Relaxed structures: Ca5Ga2P4

Hydrostatic pressure was applied to Ca5Ga2P4. The atoms and the lattice relaxed at each pressure.

Ca5Ga2P4 (Cmce), at 2 GPa, relaxed in r2SCAN (VASP):
{"group": "Cmce", "cell": {"a": 5.565, "b": 12.701, "c": 16.118}, "sites": [["Ca", "4a", 0, 0, 0], ["Ca", "8f", 0, 0.1099, 0.6726], ["Ca", "8f", 0, 0.2255, 0.4096], ["Ga", "8f", 0, 0.1067, 0.2117], ["P", "8f", 0, 0.0742, 0.8412], ["P", "8f", 0, 0.1987, 0.0801]]}

Ca5Ga2P4 (Cmce), at 2 GPa, relaxed in PBEsol (VASP):
{"group": "Cmce", "cell": {"a": 5.517, "b": 12.46, "c": 15.947}, "sites": [["Ca", "4a", 0, 0, 0], ["Ca", "8f", 0, 0.1075, 0.6718], ["Ca", "8f", 0, 0.2234, 0.4089], ["Ga", "8f", 0, 0.1094, 0.2118], ["P", "8f", 0, 0.0741, 0.8406], ["P", "8f", 0, 0.2012, 0.0785]]}

Ca5Ga2P4 (Cmce), at 4 GPa, relaxed in r2SCAN (VASP):
{"group": "Cmce", "cell": {"a": 5.511, "b": 12.424, "c": 15.929}, "sites": [["Ca", "4a", 0, 0, 0], ["Ca", "8f", 0, 0.1059, 0.6714], ["Ca", "8f", 0, 0.2235, 0.4073], ["Ga", "8f", 0, 0.1109, 0.2117], ["P", "8f", 0, 0.0725, 0.8403], ["P", "8f", 0, 0.2018, 0.0786]]}

Ca5Ga2P4 (Cmce), at 4 GPa, relaxed in PBEsol (VASP):
{"group": "Cmce", "cell": {"a": 5.466, "b": 12.149, "c": 15.797}, "sites": [["Ca", "4a", 0, 0, 0], ["Ca", "8f", 0, 0.1019, 0.6705], ["Ca", "8f", 0, 0.2215, 0.4068], ["Ga", "8f", 0, 0.1152, 0.2118], ["P", "8f", 0, 0.0719, 0.8397], ["P", "8f", 0, 0.2054, 0.0768]]}

Ca5Ga2P4 (Cmce), at 6 GPa, relaxed in r2SCAN (VASP):
{"group": "Cmce", "cell": {"a": 5.468, "b": 12.176, "c": 15.793}, "sites": [["Ca", "4a", 0, 0, 0], ["Ca", "8f", 0, 0.1017, 0.6704], ["Ca", "8f", 0, 0.2218, 0.4061], ["Ga", "8f", 0, 0.1148, 0.2117], ["P", "8f", 0, 0.0711, 0.8397], ["P", "8f", 0, 0.2048, 0.0774]]}

Ca5Ga2P4 (Cmce), at 6 GPa, relaxed in PBEsol (VASP):
{"group": "Cmce", "cell": {"a": 5.421, "b": 11.846, "c": 15.704}, "sites": [["Ca", "4a", 0, 0, 0], ["Ca", "8f", 0, 0.0962, 0.67], ["Ca", "8f", 0, 0.2201, 0.4055], ["Ga", "8f", 0, 0.1214, 0.2117], ["P", "8f", 0, 0.0693, 0.839], ["P", "8f", 0, 0.21, 0.0754]]}

Ca5Ga2P4 (Cmce), at 8 GPa, relaxed in r2SCAN (VASP):
{"group": "Cmce", "cell": {"a": 5.428, "b": 11.906, "c": 15.718}, "sites": [["Ca", "4a", 0, 0, 0], ["Ca", "8f", 0, 0.0968, 0.6701], ["Ca", "8f", 0, 0.2209, 0.4049], ["Ga", "8f", 0, 0.1206, 0.2117], ["P", "8f", 0, 0.0684, 0.8392], ["P", "8f", 0, 0.209, 0.0761]]}

Ca5Ga2P4 (Cmce), at 8 GPa, relaxed in PBEsol (VASP):
{"group": "Cmce", "cell": {"a": 5.379, "b": 11.54, "c": 15.66}, "sites": [["Ca", "4a", 0, 0, 0], ["Ca", "8f", 0, 0.0898, 0.6699], ["Ca", "8f", 0, 0.2191, 0.4045], ["Ga", "8f", 0, 0.1288, 0.2117], ["P", "8f", 0, 0.0659, 0.8385], ["P", "8f", 0, 0.2157, 0.0741]]}
